Relaxed structures: V2GaC

The amount of Ir in V2GaC was varied, by putting it in place of one Ga atom in cells of 32 and 16 atoms. In each cell the atoms and the lattice relaxed.

V2GaC (P63/mmc), relaxed in MS-B86bl (VASP):
{"group": "P6_3/mmc", "cell": {"a": 2.917, "c": 12.84}, "sites": [["C", "2a", 0, 0, 0], ["Ga", "2c", "1/3", "2/3", 0.25], ["V", "4f", "1/3", "2/3", 0.5862]]}

Ir substituting for Ga in V2GaC (P63/mmc), 12.5% Ir, relaxed in r2SCAN (our DFT code):
{"group": "P-6m2", "cell": {"a": 5.823, "c": 12.82}, "sites": [["C", "2h", "1/3", "2/3", 0.2501], ["C", "6n", 0.3347, 0.1674, 0.2502], ["Ga", "1f", "2/3", "1/3", 0.5], ["Ga", "3j", 0.5027, 0.0053, 0], ["Ga", "3k", 0.1656, 0.3312, 0.5], ["Ir", "1a", 0, 0, 0], ["V", "2g", 0, 0, 0.3347], ["V", "2i", "2/3", "1/3", 0.1663], ["V", "6n", 0.0006, 0.5003, 0.3364], ["V", "6n", 0.1661, 0.3322, 0.1648]]}

Ir substituting for Ga in V2GaC (P63/mmc), 12.5% Ir, relaxed in PBEsol (our DFT code):
{"group": "P-6m2", "cell": {"a": 5.791, "c": 12.756}, "sites": [["C", "2h", "1/3", "2/3", 0.2501], ["C", "6n", 0.3347, 0.1673, 0.2502], ["Ga", "1f", "2/3", "1/3", 0.5], ["Ga", "3j", 0.5022, 0.0043, 0], ["Ga", "3k", 0.1658, 0.3317, 0.5], ["Ir", "1a", 0, 0, 0], ["V", "2g", 0, 0, 0.3349], ["V", "2i", "2/3", "1/3", 0.166], ["V", "6n", 0.0005, 0.5003, 0.3362], ["V", "6n", 0.1658, 0.3317, 0.165]]}

Ir substituting for Ga in V2GaC (P63/mmc), 12.5% Ir, relaxed in LDA (GPAW):
{"group": "P-6m2", "cell": {"a": 5.756, "c": 12.633}, "sites": [["C", "2h", "1/3", "2/3", 0.2501], ["C", "6n", 0.3347, 0.1673, 0.2503], ["Ga", "1f", "2/3", "1/3", 0.5], ["Ga", "3j", 0.5021, 0.0041, 0], ["Ga", "3k", 0.1659, 0.3318, 0.5], ["Ir", "1a", 0, 0, 0], ["V", "2g", 0, 0, 0.3353], ["V", "2i", "2/3", "1/3", 0.1658], ["V", "6n", 0.0006, 0.5003, 0.3364], ["V", "6n", 0.1657, 0.3314, 0.1648]]}

Ir substituting for Ga in V2GaC (P63/mmc), 12.5% Ir, relaxed in r2SCAN+SOC (our DFT code):
{"group": "P-6m2", "cell": {"a": 5.822, "c": 12.822}, "sites": [["C", "2h", "1/3", "2/3", 0.2502], ["C", "6n", 0.3347, 0.1673, 0.2501], ["Ga", "1f", "2/3", "1/3", 0.5], ["Ga", "3j", 0.5027, 0.0053, 0], ["Ga", "3k", 0.1657, 0.3314, 0.5], ["Ir", "1a", 0, 0, 0], ["V", "2g", 0, 0, 0.3348], ["V", "2i", "2/3", "1/3", 0.1662], ["V", "6n", 0.0005, 0.5002, 0.3364], ["V", "6n", 0.1661, 0.3322, 0.1647]]}

Ir substituting for Ga in V2GaC (P63/mmc), 12.5% Ir, relaxed in HSE06 (our DFT code):
{"group": "P-6m2", "cell": {"a": 5.786, "c": 12.776}, "sites": [["C", "2h", "1/3", "2/3", 0.2508], ["C", "6n", 0.3355, 0.1677, 0.2499], ["Ga", "1f", "2/3", "1/3", 0.5], ["Ga", "3j", 0.5027, 0.0054, 0], ["Ga", "3k", 0.1651, 0.3302, 0.5], ["Ir", "1a", 0, 0, 0], ["V", "2g", 0, 0, 0.3328], ["V", "2i", "2/3", "1/3", 0.1672], ["V", "6n", 0.0002, 0.5001, 0.336], ["V", "6n", 0.1667, 0.3334, 0.166]]}

Ir substituting for Ga in V2GaC (P63/mmc), 25% Ir, relaxed in r2SCAN (our DFT code):
16
Lattice="2.8913 0 0 -1.4456 2.5039 0 0 0 25.7353" pbc="T T T"
C 0 0 0.001
V 1.446 0.835 1.123
Ir 0 1.669 3.217
V 1.446 0.835 5.311
C 0 0 6.433
V 0 1.669 7.54
Ga 1.446 0.835 9.653
V 0 1.669 11.757
C 0 0 12.868
V 1.446 0.835 13.98
Ga 0 1.669 16.085
V 1.446 0.835 18.19
C 0 0 19.301
V 0 1.669 20.412
Ga 1.446 0.835 22.516
V 0 1.669 24.629

Ir substituting for Ga in V2GaC (P63/mmc), 25% Ir, relaxed in PBEsol (our DFT code):
16
Lattice="2.8745 0 0 -1.4372 2.4894 0 0 0 25.6248" pbc="T T T"
C 0 0 -0.002
V 1.437 0.83 1.112
Ir 0 1.66 3.203
V 1.437 0.83 5.294
C 0 0 6.408
V 0 1.66 7.509
Ga 1.437 0.83 9.613
V 0 1.66 11.709
C 0 0 12.813
V 1.437 0.83 13.917
Ga 0 1.66 16.016
V 1.437 0.83 18.114
C 0 0 19.218
V 0 1.66 20.322
Ga 1.437 0.83 22.418
V 0 1.66 24.522

Ir substituting for Ga in V2GaC (P63/mmc), 25% Ir, relaxed in LDA (GPAW):
16
Lattice="2.8568 0 0 -1.4284 2.474 0 0 0 25.392" pbc="T T T"
V 1.428 0.825 1.099
Ir 0 1.649 3.174
V 1.428 0.825 5.249
C 0 0 6.356
V 0 1.649 7.448
Ga 1.428 0.825 9.529
V 0 1.649 11.602
C 0 0 12.698
V 1.428 0.825 13.795
Ga 0 1.649 15.87
V 1.428 0.825 17.945
C 0 0 19.042
V 0 1.649 20.138
Ga 1.428 0.825 22.211
V 0 1.649 24.292
C 0 0 25.384

Ir substituting for Ga in V2GaC (P63/mmc), 25% Ir, relaxed in r2SCAN+SOC (our DFT code):
16
Lattice="2.891 0 0 -1.4455 2.5037 0 0 0 25.7421" pbc="T T T"
C 0 0 0
V 1.446 0.835 1.123
Ir 0 1.669 3.218
V 1.446 0.835 5.313
C 0 0 6.436
V 0 1.669 7.543
Ga 1.446 0.835 9.656
V 0 1.669 11.76
C 0 0 12.872
V 1.446 0.835 13.983
Ga 0 1.669 16.089
V 1.446 0.835 18.194
C 0 0 19.306
V 0 1.669 20.417
Ga 1.446 0.835 22.522
V 0 1.669 24.635

Ir substituting for Ga in V2GaC (P63/mmc), 25% Ir, relaxed in MS-B86bl (VASP):
16
Lattice="2.8904 0 0 -1.4452 2.5032 0 0 0 25.833" pbc="T T T"
C 0 0 0.022
V 1.445 0.834 1.158
Ir 0 1.669 3.229
V 1.445 0.834 5.3
C 0 0 6.436
V 0 1.669 7.555
Ga 1.445 0.834 9.676
V 0 1.669 11.764
C 0 0 12.892
V 1.445 0.834 14.017
Ga 0 1.669 16.146
V 1.445 0.834 18.274
C 0 0 19.399
V 0 1.669 20.527
Ga 1.445 0.834 22.615
V 0 1.669 24.736

Ir substituting for Ga in V2GaC (P63/mmc), 25% Ir, relaxed in HSE06 (our DFT code):
16
Lattice="2.8715 0 0 -1.4358 2.4868 0 0 0 25.6309" pbc="T T T"
C 0 0 0.005
V 1.436 0.829 1.113
Ir 0 1.658 3.204
V 1.436 0.829 5.295
C 0 0 6.403
V 0 1.658 7.499
Ga 1.436 0.829 9.616
V 0 1.658 11.723
C 0 0 12.818
V 1.436 0.829 13.913
Ga 0 1.658 16.019
V 1.436 0.829 18.125
C 0 0 19.22
V 0 1.658 20.316
Ga 1.436 0.829 22.423
V 0 1.658 24.54
